Relaxed structures: MgLaCu2Si2

In MgLaCu2Si2, one Cu atom in 8 was replaced by Ag, Pt or Au. All runs used one cell of 24 atoms, in which the atoms and the lattice relaxed.

MgLaCu2Si2 (C2/m), relaxed in PBEsol:
{"group": "C2/m", "cell": {"a": 7.146, "b": 4.124, "c": 7.045, "beta": 90.0}, "sites": [["Cu", "4i", 0.1666, 0.5, 0.6758], ["La", "2a", 0, 0, 0], ["Mg", "2c", 0, 0, 0.5], ["Si", "4i", 0.1667, 0.5, 0.2818]]}

MgLaCu2Si2 (C2/m), relaxed in HSE06:
{"group": "C2/m", "cell": {"a": 7.227, "b": 4.173, "c": 7.124, "beta": 90.02}, "sites": [["Cu", "4i", 0.1666, 0.5, 0.6712], ["La", "2a", 0, 0, 0], ["Mg", "2c", 0, 0, 0.5], ["Si", "4i", 0.1668, 0.5, 0.2796]]}

Ag substituting for Cu in MgLaCu2Si2 (C2/m), 1 in 8, relaxed in r2SCAN:
24
Lattice="-2.087 3.6134 -7.1886 2.0858 -3.6141 -7.1886 -8.3473 -0.001 -0.0007" pbc="T T T"
Mg -4.13 0.025 -10.764
Mg -0.045 0.029 -10.761
Cu -4.177 -2.411 -9.563
Cu 0.001 -2.409 -9.576
Cu -6.262 1.202 -9.563
Cu -2.085 1.205 -9.469
Si -6.262 -1.206 -9.189
Si -2.086 -1.209 -9.226
Si -8.344 2.41 -9.212
Si -4.176 2.412 -9.226
La 2.077 -3.606 -7.197
La -4.176 -0.002 -7.214
La 0.002 -0.012 -7.197
Si -0.001 -2.41 -5.178
Si -4.175 -2.319 -5.172
Si -6.182 1.158 -5.172
Si -2.167 1.158 -5.166
Cu -6.266 -1.209 -4.838
Cu -2.082 -1.208 -4.838
Ag -8.348 2.408 -4.821
Cu -4.174 2.415 -4.838
Mg 0.003 -0.053 -3.573
Mg -4.177 -0.003 -3.58
La -4.165 0.004 -0.014

Ag substituting for Cu in MgLaCu2Si2 (C2/m), 1 in 8, relaxed in PBEsol:
24
Lattice="-2.0758 3.5953 -7.0677 2.0757 -3.5954 -7.0677 -8.3061 -0.0017 -0.0001" pbc="T T T"
Mg -4.108 0.025 -10.584
Mg -0.045 0.029 -10.582
Cu -4.155 -2.399 -9.37
Cu 0.001 -2.396 -9.381
Cu -6.231 1.196 -9.37
Cu -2.074 1.199 -9.279
Si -2.076 -1.203 -9.057
Si -4.155 2.399 -9.057
Si -6.231 -1.201 -9.025
Si -8.302 2.397 -9.044
La 2.067 -3.588 -7.076
La -4.155 -0.002 -7.092
La 0.002 -0.012 -7.076
Si -0.001 -2.397 -5.109
Si -4.153 -2.311 -5.099
Si -6.154 1.154 -5.099
Si -2.152 1.155 -5.096
Cu -6.236 -1.204 -4.786
Cu -2.07 -1.203 -4.788
Ag -8.306 2.395 -4.755
Cu -4.153 2.404 -4.788
Mg 0.003 -0.054 -3.514
Mg -4.156 -0.002 -3.52
La -4.144 0.004 -0.013

Ag substituting for Cu in MgLaCu2Si2 (C2/m), 1 in 8, relaxed in HSE06:
24
Lattice="-2.101 3.6367 -7.1483 2.099 -3.6379 -7.1483 -8.4016 -0.001 -0.0012" pbc="T T T"
Ag -6.304 -1.215 -11.912
Mg -4.148 0.03 -10.704
Mg -0.056 0.029 -10.7
Cu -4.204 -2.427 -9.515
Cu 0.001 -2.425 -9.515
Cu -6.303 1.21 -9.515
Cu -2.099 1.213 -9.406
Si -6.303 -1.214 -9.113
Si -2.1 -1.217 -9.142
Si -8.399 2.426 -9.138
Si -4.204 2.427 -9.142
La 2.093 -3.63 -7.154
La -4.205 -0.003 -7.172
La 0.002 -0.009 -7.154
Si -0.002 -2.426 -5.183
Si -4.203 -2.344 -5.173
Si -6.231 1.17 -5.173
Si -2.174 1.17 -5.177
Cu -6.307 -1.217 -4.809
Cu -2.097 -1.216 -4.821
Cu -4.202 2.429 -4.821
Mg -0.002 -0.062 -3.552
Mg -4.2 0 -3.567
La -4.195 0.003 -0.012

Pt substituting for Cu in MgLaCu2Si2 (C2/m), 1 in 8, relaxed in r2SCAN:
24
Lattice="-2.079 3.6012 -7.1682 2.0792 -3.6011 -7.1682 -8.317 -0.0003 0.0001" pbc="T T T"
Pt -6.235 -1.199 -11.874
Mg -4.085 0.042 -10.74
Mg -0.074 0.033 -10.745
Cu -4.148 -2.405 -9.511
Cu -0.01 -2.406 -9.504
Cu -6.236 1.211 -9.511
Cu -2.081 1.199 -9.38
Si -6.239 -1.201 -9.292
Si -2.078 -1.204 -9.204
Si -8.314 2.402 -9.235
Si -4.161 2.404 -9.204
La -8.31 0.005 -7.178
La -4.165 -0.004 -7.165
La -6.245 3.597 -7.174
Si -0.001 -2.401 -5.2
Si -4.158 -2.386 -5.127
Si -6.225 1.193 -5.127
Si -2.09 1.194 -5.143
Cu -2.082 -1.2 -4.855
Cu -4.159 2.398 -4.855
Cu -6.236 -1.2 -4.839
Mg -0.008 -0.081 -3.577
Mg -4.151 0.004 -3.585
La -8.309 0.003 -0.009

Pt substituting for Cu in MgLaCu2Si2 (C2/m), 1 in 8, relaxed in PBEsol:
24
Lattice="-2.0688 3.5852 -7.0528 2.0704 -3.5842 -7.0528 -8.2795 -0.0006 0.001" pbc="T T T"
Pt -6.21 -1.195 -11.698
Mg -4.064 0.043 -10.567
Mg -0.075 0.034 -10.571
Cu -4.13 -2.393 -9.337
Cu -0.008 -2.394 -9.327
Cu -6.207 1.205 -9.337
Cu -2.071 1.194 -9.205
Si -6.21 -1.196 -9.124
Si -8.275 2.392 -9.07
Si -2.068 -1.199 -9.039
Si -4.142 2.393 -9.039
La -6.2 -3.579 -7.062
La -8.269 0.005 -7.062
La -4.149 -0.006 -7.051
La -6.218 3.58 -7.058
Si -4.138 -2.373 -5.056
Si 0 -2.39 -5.132
Si -6.194 1.187 -5.056
Si -2.083 1.187 -5.079
Cu -6.208 -1.194 -4.784
Cu -2.07 -1.193 -4.804
Cu -4.137 2.389 -4.804
Mg -0.008 -0.082 -3.518
Mg -4.131 0.005 -3.527

Pt substituting for Cu in MgLaCu2Si2 (C2/m), 1 in 8, relaxed in HSE06:
24
Lattice="-2.0916 3.6239 -7.1238 2.0926 -3.6234 -7.1238 -8.367 0.0009 0.0006" pbc="T T T"
Pt -6.271 -1.205 -11.775
Mg -4.1 0.049 -10.674
Mg -0.083 0.033 -10.681
Cu -4.172 -2.419 -9.459
Cu -6.273 1.22 -9.459
Cu -0.01 -2.422 -9.439
Cu -2.094 1.207 -9.315
Si -6.277 -1.208 -9.224
Si -8.365 2.418 -9.161
Si -2.09 -1.21 -9.113
Si -4.185 2.418 -9.113
La -8.359 0.008 -7.132
La -4.189 -0.003 -7.115
La -6.284 3.619 -7.13
Si 0 -2.416 -5.198
Si -4.183 -2.419 -5.116
Si -6.279 1.211 -5.116
Si -2.086 1.212 -5.142
Cu -6.272 -1.205 -4.806
Cu -2.095 -1.206 -4.836
Cu -4.184 2.412 -4.836
Mg -0.013 -0.089 -3.557
Mg -4.171 0.008 -3.562
La -8.357 0.004 -0.008

Au substituting for Cu in MgLaCu2Si2 (C2/m), 1 in 8, relaxed in r2SCAN:
24
Lattice="-2.0842 3.6089 -7.1945 2.0833 -3.6094 -7.1945 -8.3368 -0.001 -0.0006" pbc="T T T"
Mg -4.143 0.014 -10.775
Mg -0.026 0.019 -10.777
Cu -4.163 -2.411 -9.526
Cu -0.007 -2.41 -9.55
Cu -6.254 1.209 -9.526
Cu -2.083 1.203 -9.488
Si -6.255 -1.205 -9.218
Si -2.083 -1.204 -9.244
Si -8.337 2.405 -9.243
Si -4.168 2.407 -9.244
La -4.171 -0.002 -7.216
La 0.002 -0.01 -7.207
Si -0.001 -2.406 -5.176
Si -4.169 -2.322 -5.182
Si -6.179 1.159 -5.182
Si -2.159 1.16 -5.173
Au -8.338 2.405 -4.894
Cu -6.258 -1.207 -4.83
Cu -2.08 -1.207 -4.829
Cu -4.168 2.412 -4.829
Mg -4.173 -0.003 -3.573
Mg 0.004 -0.032 -3.583
La -4.162 0.003 -0.008
La -0.007 0.007 -0.013

Au substituting for Cu in MgLaCu2Si2 (C2/m), 1 in 8, relaxed in PBEsol:
24
Lattice="-2.0743 3.5925 -7.0723 2.0741 -3.5926 -7.0723 -8.2993 -0.0015 -0.0001" pbc="T T T"
Mg -4.115 0.019 -10.592
Mg -0.035 0.023 -10.593
Cu -0.006 -2.399 -9.361
Cu -4.145 -2.4 -9.341
Cu -6.225 1.203 -9.341
Cu -2.073 1.198 -9.288
Si -6.227 -1.2 -9.054
Si -2.074 -1.2 -9.07
Si -8.298 2.394 -9.069
Si -4.15 2.396 -9.07
La 2.067 -3.585 -7.084
La -4.152 -0.002 -7.094
La 0.003 -0.01 -7.084
Si 0 -2.395 -5.11
Si -4.15 -2.313 -5.107
Si -6.152 1.155 -5.107
Si -2.147 1.155 -5.103
Cu -6.231 -1.202 -4.781
Cu -2.069 -1.202 -4.781
Au -8.3 2.393 -4.809
Cu -4.149 2.402 -4.781
Mg -4.153 -0.003 -3.514
Mg 0.003 -0.041 -3.521
La -4.143 0.003 -0.008

Au substituting for Cu in MgLaCu2Si2 (C2/m), 1 in 8, relaxed in HSE06:
24
Lattice="-2.0982 3.6311 -7.1499 2.0955 -3.6327 -7.1499 -8.3891 -0.0009 -0.0015" pbc="T T T"
Mg -4.154 0.023 -10.708
Mg -0.045 0.022 -10.709
Cu -4.189 -2.427 -9.476
Cu -0.008 -2.426 -9.483
Cu -6.293 1.217 -9.476
Cu -2.098 1.21 -9.408
Si -2.097 -1.213 -9.153
Si -8.389 2.42 -9.164
Si -4.195 2.423 -9.153
Si -6.295 -1.213 -9.149
La -6.296 -3.627 -7.161
La -8.386 -0.007 -7.161
La -4.2 -0.004 -7.168
Si -4.197 -2.352 -5.179
Si -0.002 -2.422 -5.183
Si -6.232 1.173 -5.179
Si -2.161 1.174 -5.183
Cu -6.297 -1.214 -4.807
Cu -2.095 -1.214 -4.814
Au -8.391 2.419 -4.815
Cu -4.195 2.425 -4.814
Mg -4.195 -0.001 -3.559
Mg -0.002 -0.049 -3.559
La -4.192 0.001 -0.005
